Sn2Cd3Se2Te3 (R3m)

This crystal was derived from Sn2Ge3Se2Te3 (R3m; itself made from GeTe by substitution) by replacing Ge by Cd.

r2SCAN: meta-GGA DFT (our DFT code), gave the structure
PBEsol: plane-wave DFT (our DFT code), relaxed for itself
PET-OMat-S: machine-learned potential, relaxed for itself

Computing times, on virtual CPUs of a shared AMD EPYC server
Method | k-points | One run
r2SCAN (our DFT code) | 9×9×9 | 3.8 min on 2 CPUs
r2SCAN (VASP) | 9×9×9 | not given
PBEsol (our DFT code) | 9×9×9 | 3.2 min on 1 CPU
r2SCAN+rVV10 (our DFT code) | 9×9×9 | 92 s on 2 CPUs
HSE06 (our DFT code) | 9×9×9 | 2.2 min on 16 CPUs
PET-OMat-S | n/a | 1 s on 1 CPU
One run is the wall time to compute the 10-atom cell from scratch, at fixed geometry with those k-points, plus any analysis of its bands, orbitals and charges, which differs between methods.

A machine-learned potential finds that this structure, once disturbed, distorts and gains at least 29 meV per atom. The density of states is a broadened average over interpolated bands, and can be 20% or more from the value at the Fermi level itself.

data_Sn2Cd3Se2Te3
_symmetry_space_group_name_H-M 'R3m'
_symmetry_Int_Tables_number 160
_cell_length_a 4.274
_cell_length_b 4.274
_cell_length_c 52.276
_cell_angle_alpha 90
_cell_angle_beta 90
_cell_angle_gamma 120
loop_
_atom_site_label
_atom_site_fract_x
_atom_site_fract_y
_atom_site_fract_z
Cd1 0 0 0.0011
Cd2 0 0 0.7934
Cd3 0 0 0.4009
Se1 0 0 0.3049
Se2 0 0 0.0985
Sn1 0 0 0.6056
Sn2 0 0 0.1978
Te1 0 0 0.9019
Te2 0 0 0.4949
Te3 0 0 0.7011

Property | r2SCAN | PBEsol | PET-OMat-S
Formation energy (eV/atom) | −0.422 | −0.346 | −0.349
Volume per atom (Å³) | 27.57 | 26.55 | 28.29
Density of states at E_F (states/eV per atom) | 0.14 | 0.18 | n/a

It has no band gap in r2SCAN. It has none in HSE06 either.

At 0 K, PET-OMat-S finds it unstable, with imaginary vibration at the zone centre (down to 30i cm⁻¹).